Relaxed structures: Ag2TaNbO6

Biaxial strain was applied to Ag2TaNbO6 in the (0001) plane. Positive strain is tensile. The atoms and the rest of the lattice relaxed, so that the only stress is the imposed one.

Ag2TaNbO6 (R3), +1.2% biaxial strain in the (0001) plane, relaxed in PBEsol (VASP):
{"group": "R3", "cell": {"a": 5.541, "c": 13.648}, "sites": [["Ag", "3a", 0, 0, 0.2507], ["Ag", "3a", 0, 0, 0.7501], ["Nb", "3a", 0, 0, 0.4957], ["O", "9b", 0.0013, 0.5677, 0.7552], ["O", "9b", 0.0018, 0.4329, 0.2551], ["Ta", "3a", 0, 0, 0.9961]]}

Ag2TaNbO6 (R3), +2.4% biaxial strain in the (0001) plane, relaxed in PBEsol (VASP):
{"group": "R3", "cell": {"a": 5.607, "c": 13.474}, "sites": [["Ag", "3a", 0, 0, 0.2504], ["Ag", "3a", 0, 0, 0.7496], ["Nb", "3a", 0, 0, 0.495], ["O", "9b", 0.0008, 0.5639, 0.7556], ["O", "9b", 0.0011, 0.4358, 0.2554], ["Ta", "3a", 0, 0, 0.9955]]}

Ag2TaNbO6 (R3), +3.6% biaxial strain in the (0001) plane, relaxed in PBEsol (VASP):
{"group": "R3", "cell": {"a": 5.672, "c": 13.309}, "sites": [["Ag", "3a", 0, 0, 0.2499], ["Ag", "3a", 0, 0, 0.7491], ["Nb", "3a", 0, 0, 0.4945], ["O", "9b", 0, 0.5592, 0.756], ["O", "9b", 0.0002, 0.4395, 0.2557], ["Ta", "3a", 0, 0, 0.9951]]}

Ag2TaNbO6 (R3), +3.6% biaxial strain in the (0001) plane, other dimensions held, relaxed in PBEsol (VASP):
{"group": "R3", "cell": {"a": 5.672, "c": 13.831}, "sites": [["Ag", "3a", 0, 0, 0.2468], ["Ag", "3a", 0, 0, 0.745], ["Nb", "3a", 0, 0, 0.4933], ["O", "9b", 0.1106, 0.3346, 0.5907], ["O", "9b", 0.113, 0.7782, 0.0907], ["Ta", "3a", 0, 0, 0.9941]]}
